Tetragonal Nb2SnSiAs2 from first principles

This crystal was modelled from NbGeAs (P4/nmm) by replacing Ge by Sn, then making a 1 + 1 superlattice of Sn and Si (100) planes (on the ordered crystal's own axes).

We optimised the atoms and lattice with plane-wave r2SCAN in VASP, keeping the symmetry. We then ran the hybrid HSE06 (VASP) on the result. For comparison we relaxed it with PBEsol (VASP) and the machine-learned potential PET-OMat-S.

Computing times, on virtual CPUs of a shared Intel Xeon server
Method | k-points | One run
r2SCAN (VASP) | 11×11×5 | not given
r2SCAN (GPAW) | 11×11×5 | 1.8 min on 4 CPUs
PBEsol (VASP) | 11×11×5 | not given
MGGAC (VASP) | 11×11×5 | not given
SCAN (GPAW) | 11×11×5 | 3.6 min on 2 CPUs
HSE06 (VASP) | 10×10×6 | not given
PET-OMat-S | n/a | under 1 s on 1 CPU
One run is the wall time to compute the 6-atom cell from scratch, at fixed geometry with those k-points, plus any analysis of its bands, orbitals and charges, which differs between methods. HSE06 (VASP) takes its exact exchange from every second k-point along each axis.

HSE06 tends to make a metal's bands too wide and its moments too large, so a GGA is often nearer to measurement. The density of states is a broadened average over interpolated bands, and can be 20% or more from the value at the Fermi level itself.

The crystal is tetragonal (P-4m2). Its primitive cell in extended XYZ format, in Å:
6
Lattice="-3.6667 0 0 0 0 -3.6667 0 -8.0342 0" pbc="T T T"
Si 0 0 0
Sn -1.833 0 -1.833
As 0 -4.908 -1.833
As -1.833 -3.126 0
Nb 0 -2.153 -1.833
Nb -1.833 -5.881 0

Method | Formation energy (eV/atom) | Volume per atom (Å³) | Bulk modulus (GPa) | Density of states within 0.4 eV of E_F (states/eV per atom)
r2SCAN | −0.367 | 18.00 | n/a | 0.27
HSE06 | n/a | n/a | n/a | 0.21
PBEsol | −0.393 | 17.59 | n/a | 0.29
PET-OMat-S | −0.305 | 18.29 | 125 | n/a

It has no band gap in r2SCAN, and the states at the Fermi level are mainly Nb d. It has none in HSE06 either.

At 0 K, PET-OMat-S finds no imaginary vibration in a supercell of 24 atoms.